Computed properties of Ti3Sn3S2O2 (C2)

Ti3Sn3S2O2 was derived from Ti3Ge3S2O2 (C2; itself made from Ti3O2 by substitution) by replacing Ge by Sn.

PBE: plane-wave DFT (VASP), gave the structure

Computing times, on virtual CPUs of a shared server
Method | k-points | One run
PBE (VASP) | 6×6×7 | 3 min on 12 CPUs
One run is the wall time to compute the 10-atom cell from scratch, at fixed geometry with those k-points, plus any analysis of its bands, orbitals and charges, which differs between methods.

The density of states is a broadened average over interpolated bands, and can be 20% or more from the value at the Fermi level itself. The formation energy's elemental references include the S8 molecule. The spins were started parallel, and another order may lie lower.

data_Ti3Sn3S2O2
_symmetry_space_group_name_H-M 'C2'
_symmetry_Int_Tables_number 5
_cell_length_a 9.767
_cell_length_b 6.821
_cell_length_c 6.216
_cell_angle_alpha 90
_cell_angle_beta 117.98
_cell_angle_gamma 90
loop_
_atom_site_label
_atom_site_fract_x
_atom_site_fract_y
_atom_site_fract_z
O1 0.4025 0.0106 0.2717
S1 0.164 0.7365 0.2683
Ti1 0 0.9951 0
Ti2 0.1246 0.444 0.4511
Sn1 0.2466 0.2845 0.0972
Sn2 0 0.0535 0.5

Property | PBE
Formation energy (eV/atom) | −1.023
Spin moment per atom (μB) | 0.12
Volume per atom (Å³) | 18.29
Density of states at E_F (states/eV per atom) | 0.60

It has no band gap in PBE, and the states at the Fermi level are mainly Ti d. The machine-learned potential SevenNet-0 has no result, as it relaxes the parent to another structure.